Magnetic moments of DyFe2Al (P-3m1)

The starting structure is Materials Project mp-1225501.

VASP relaxed the atoms and the lattice in PBE, with PBE PAW potentials (Al, Fe_pv, Dy_3), a 520 eV cutoff, Gaussian smearing of 0.1 eV and 6×6×2 k-points along the computed cell's own vectors. The spins are collinear and spin–orbit coupling is left out, so no moment has an orbital part. An atom's moment is the part within a sphere round it, so the atoms' moments needn't add up to the cell's. In a test, such moments on V to Ni lay typically 0.2 to 0.4 μB from measured ordered moments. In a test, a search of spin orders like the one below ended with antiparallel spins for three in four known antiferromagnets, and with parallel ones for seven in eight ferromagnets.

Computing times, on virtual CPUs of a shared Intel Xeon server
Method | k-points | Work | Runs | Total CPU time
PBE (VASP) | 6×6×2 | 1 cell of 24 atoms, relaxed | 4 | 9.4 h
A total includes any relaxation, mostly from another method's geometry, and further runs for band edges, spin states, other properties or references, whose cells and meshes can differ.

The 4f electrons of Dy are frozen in the core, as in Dy³⁺, so no computed moment includes theirs. By Hund's rules the free ion has 10 μB, from spin and orbit together, and a crystal's field can lower that. The PBE formation energy is against the pure elements, each relaxed by the same method, and has no fitted corrections. In a test on known compounds, such values lay typically 0.05 eV per atom from measured enthalpies, and over 0.18 in one case of ten. It doesn't show whether the crystal is stable against other compounds.

Net spin moment of the 24-atom cell, without the 4f electrons of Dy: PBE gives 21.68 μB
Formation energy: PBE gives −0.217 eV/atom
Volume: PBE gives 16.40 Å³ per atom

In PBE the state given has antiparallel spins that don't cancel, and no gap or one of under 0.1 eV. Its spins started with sizes of 3 μB on Fe. The crystal was first relaxed from a start with parallel spins, and two other patterns of signs were then tried at that geometry. The first state is the one given. The nearest other had antiparallel spins that don't cancel, with a net moment of 0.61 μB for this cell, and lay 202 meV per atom of Fe above it. An order that wasn't tried may lie lower. The relaxation kept the symmetry of the atoms and their starting spins. Any distortions of under 0.02 Å were then averaged out.

The crystal is trigonal (P-3m1). Its 24-atom cell in JSON:
{"lattice_angstrom": [[5.2873, 0.0, 0.0], [-2.6436, 4.5789, 0.0], [0.0, 0.0, 16.2627]], "species": ["Al", "Al", "Al", "Al", "Al", "Al", "Fe", "Fe", "Fe", "Fe", "Fe", "Fe", "Fe", "Fe", "Fe", "Fe", "Fe", "Fe", "Dy", "Dy", "Dy", "Dy", "Dy", "Dy"], "fractional": [[0.1646, 0.8354, 0.8642], [0.1646, 0.3292, 0.8642], [0.6708, 0.8354, 0.8642], [0.8354, 0.1646, 0.1358], [0.8354, 0.6708, 0.1358], [0.3292, 0.1646, 0.1358], [0.0, 0.0, 0.5], [0.0, 0.0, 0.0], [0.3333, 0.6667, 0.7369], [0.6667, 0.3333, 0.2631], [0.0, 0.0, 0.2633], [0.0, 0.0, 0.7367], [0.8344, 0.1656, 0.3759], [0.8344, 0.6688, 0.3759], [0.3312, 0.1656, 0.3759], [0.1656, 0.8344, 0.6241], [0.1656, 0.3312, 0.6241], [0.6688, 0.8344, 0.6241], [0.3333, 0.6667, 0.2611], [0.6667, 0.3333, 0.7389], [0.3333, 0.6667, 0.4667], [0.6667, 0.3333, 0.5333], [0.6667, 0.3333, 0.969], [0.3333, 0.6667, 0.031]]}

Spin moments in μB, without the 4f electrons of Dy, in the same order of atoms:
PBE: −0.02 −0.02 −0.02 −0.02 −0.02 −0.02 1.90 1.20 2.13 2.13 2.01 2.01 2.17 2.17 2.17 2.17 2.17 2.17 −0.29 −0.29 −0.58 −0.58 −0.08 −0.08